ScPt6Al (P4/mmm)

ScPt6Al was modelled from ScPt6Zn (P4/mmm) by replacing Zn by Al.

How was it computed?
We optimised the atoms and lattice with plane-wave r2SCAN, keeping the symmetry. For comparison we relaxed it with the hybrid HSE06 and PBEsol.

Computing times, on virtual CPUs of a shared Intel Xeon server
Method | k-points | One run
r2SCAN | 10×10×5 | 1.7 min on 1 CPU
PBEsol | 10×10×5 | 45 s on 1 CPU
r2SCAN+SOC | 10×10×5 | 2 min on 2 CPUs
HSE06 | 8×8×4 | 71 s on 6 CPUs
One run is the wall time to compute the 8-atom cell from scratch, at fixed geometry with those k-points, plus any analysis of its bands, orbitals and charges, which differs between methods.

The resistivity is only the part that phonons cause in a perfect, ordered crystal, by the Boltzmann equation with harmonic phonons and no thermal expansion. In tests, half of 74 compounds measured 1.1 to 2 times r2SCAN's value, or 1.2 to 2.1 times PBEsol's, in part from their defects. A quarter measured more, carbides often several times as much, and a few about a third less than was computed. Spin-orbit coupling is left out, and can matter with Pt: in tests with Ta, W, Re, Ir and Pt, leaving it out put the resistivity 4 to 36% low. The mean over directions is the inverse of the mean conductivity, and is near a polycrystal's value. HSE06 tends to make a metal's bands too wide and its moments too large, so a GGA is often nearer to measurement.

Where are the atoms?
The crystal is tetragonal (P4/mmm). Its primitive cell in extended XYZ format, in Å:
8
Lattice="3.9446 0 0 0 3.9446 0 0 0 7.8312" pbc="T T T"
Sc 0 0 0
Al 0 0 3.916
Pt 1.972 1.972 0
Pt 1.972 1.972 3.916
Pt 0 1.972 2.012
Pt 0 1.972 5.82
Pt 1.972 0 2.012
Pt 1.972 0 5.82

What is known of its stability?
At 0 K, r2SCAN finds no imaginary vibration in a supercell of 144 atoms.

What does the calculation predict?
Property | r2SCAN | HSE06 | PBEsol
Formation energy (eV/atom) | −0.931 | −1.034 | −0.891
Volume per atom (Å³) | 15.23 | 15.13 | 14.99
Resistivity from phonons at 300 K (mean over directions), in μΩ cm | 22.2 | n/a | 20.0
Bulk modulus (GPa) | n/a | n/a | 240

It has no band gap in r2SCAN, and the states at the Fermi level are mainly Pt d. It has none in HSE06 either.